Relaxed structures: CaMgSi

The outermost plane of Mg on both faces of a (010) film of CaMgSi was replaced by Li, Na or Pb. The film has 24 atoms in its cell. They relaxed, at the in-plane lattice that an earlier step gave it.

A (010) film of CaMgSi, about 9 Å thick, relaxed in PBEsol (Quantum ESPRESSO):
24
Lattice="8.2262 0 0 0 7.3908 0 0 0 19.6093" pbc="T T F"
Mg 5.051 0.93 6.431
Mg 7.289 4.626 6.431
Ca 1.591 0.11 6.639
Si 7.528 1.99 6.558
Ca 2.522 3.805 6.639
Si 4.811 5.685 6.558
Si 3.242 1.681 8.58
Si 0.871 5.377 8.58
Ca 5.574 3.545 8.719
Ca 6.765 7.24 8.719
Mg 0.544 2.613 8.775
Mg 3.569 6.309 8.775
Mg 4.657 1.082 10.834
Mg 7.683 4.778 10.834
Ca 1.461 0.151 10.891
Ca 2.652 3.846 10.891
Si 7.355 2.014 11.029
Si 4.984 5.709 11.029
Ca 5.704 3.585 12.97
Ca 6.635 7.281 12.97
Si 3.415 1.705 13.051
Si 0.698 5.401 13.051
Mg 0.937 2.765 13.178
Mg 3.176 6.461 13.178

A (010) film of CaMgSi, about 9 Å thick, with Li for the outermost Mg, relaxed in PBEsol (Quantum ESPRESSO):
24
Lattice="8.2262 0 0 0 7.3908 0 0 0 19.7529" pbc="T T F"
Li 5.244 1.149 6.132
Li 7.095 4.844 6.132
Ca 1.73 0.09 6.633
Si 7.769 2.213 6.573
Ca 2.383 3.785 6.633
Si 4.57 5.908 6.573
Ca 5.732 3.603 8.529
Ca 6.608 7.299 8.529
Si 3.421 1.6 8.568
Si 0.692 5.295 8.568
Mg 0.685 2.451 8.92
Mg 3.428 6.146 8.92
Mg 4.798 1.244 10.833
Mg 7.541 4.94 10.833
Ca 1.618 0.092 11.224
Si 7.534 2.096 11.185
Ca 2.495 3.787 11.224
Si 4.805 5.791 11.185
Ca 5.843 3.606 13.12
Ca 6.496 7.301 13.12
Si 3.656 1.483 13.18
Si 0.457 5.178 13.18
Li 1.131 2.546 13.621
Li 2.982 6.242 13.621

A (010) film of CaMgSi, about 9 Å thick, with Na for the outermost Mg, relaxed in PBEsol (Quantum ESPRESSO):
24
Lattice="8.2262 0 0 0 7.3908 0 0 0 19.7529" pbc="T T F"
Na 5.263 1.21 5.623
Na 7.076 4.905 5.623
Si 7.882 2.187 6.545
Si 4.457 5.883 6.545
Ca 1.759 0.072 6.658
Ca 2.354 3.768 6.658
Ca 5.773 3.621 8.442
Ca 6.567 7.317 8.442
Si 3.393 1.627 8.613
Si 0.72 5.322 8.613
Mg 0.704 2.445 8.942
Mg 3.41 6.141 8.942
Mg 4.817 1.25 10.811
Mg 7.523 4.945 10.811
Si 7.506 2.069 11.14
Si 4.833 5.764 11.14
Ca 1.659 0.074 11.311
Ca 2.454 3.77 11.311
Ca 5.872 3.623 13.095
Ca 6.468 7.319 13.095
Si 3.769 1.508 13.208
Si 0.344 5.204 13.208
Na 1.15 2.486 14.13
Na 2.963 6.181 14.13

A (010) film of CaMgSi, about 9 Å thick, with Pb for the outermost Mg, relaxed in PBEsol (Quantum ESPRESSO):
24
Lattice="8.2262 0 0 0 7.3908 0 0 0 19.7529" pbc="T T F"
Pb 4.803 1.095 6.147
Pb 7.536 4.79 6.147
Ca 1.534 0.089 6.632
Si 7.447 2.01 6.634
Ca 2.579 3.784 6.632
Si 4.892 5.705 6.634
Si 3.202 1.679 8.708
Ca 5.642 3.566 8.729
Si 0.911 5.375 8.708
Ca 6.697 7.262 8.729
Mg 0.553 2.592 8.838
Mg 3.56 6.287 8.838
Mg 4.666 1.103 10.915
Mg 7.674 4.799 10.915
Ca 1.529 0.129 11.024
Si 7.316 2.016 11.045
Ca 2.584 3.825 11.024
Si 5.024 5.711 11.045
Si 3.334 1.686 13.119
Ca 5.647 3.607 13.121
Si 0.779 5.381 13.119
Ca 6.692 7.302 13.121
Pb 0.69 2.601 13.606
Pb 3.423 6.296 13.606
